Crystal record: Ni2OSBr2 (Pmm2)

The starting structure is that of CrSBr (Pmmn), with half of the S replaced by O and Cr replaced by Ni in one ordered arrangement.

Method
rev-vdW-DF2: plane-wave DFT (VASP), gave the structure
r2SCAN+rVV10: meta-GGA DFT (VASP), at the rev-vdW-DF2 geometry
LDA: plane-wave DFT (Quantum ESPRESSO), at the rev-vdW-DF2 geometry

Computing times, on virtual CPUs of a shared server
Method | k-points | One run
rev-vdW-DF2 (VASP) | 11×8×5 | not given
LDA (Quantum ESPRESSO) | 11×8×5 | 2 min on 8 CPUs
r2SCAN+rVV10 (VASP) | 11×8×5 | not given
One run is the wall time to compute the 6-atom cell from scratch, at fixed geometry with those k-points, plus any analysis of its bands, orbitals and charges, which differs between methods.

A machine-learned potential finds that this structure, once disturbed, distorts and gains at least 126 meV per atom. The density of states is a broadened average over interpolated bands, and can be 20% or more from the value at the Fermi level itself. rev-vdW-DF2 often misses the gap of magnetic compounds like this one. The formation energy's elemental references include the Br2 molecule and the S8 molecule. The spins were started parallel, and another order may lie lower.

Properties
Method | Formation energy (eV/atom) | Spin moment per atom (μB) | Volume per atom (Å³) | Density of states at E_F (states/eV per atom)
rev-vdW-DF2 | −0.539 | 0.07 | 18.49 | 0.48
r2SCAN+rVV10 | n/a | 0.33 | n/a | 0.32
LDA | n/a | 0.05 | n/a | 0.55

It has no band gap in rev-vdW-DF2, and the states at the Fermi level are mainly Ni d.

Structure
The crystal is orthorhombic, Pmm2 (No. 25), with a = 3.300 Å, b = 4.270 Å, c = 7.874 Å. Its sites are O 1d (1/2, 1/2, 0.951); S 1a (0, 0, 0.060); Ni 1c (1/2, 0, 0.880), 1b (0, 1/2, 0.110); Br 1a (0, 0, 0.663), 1d (1/2, 1/2, 0.335).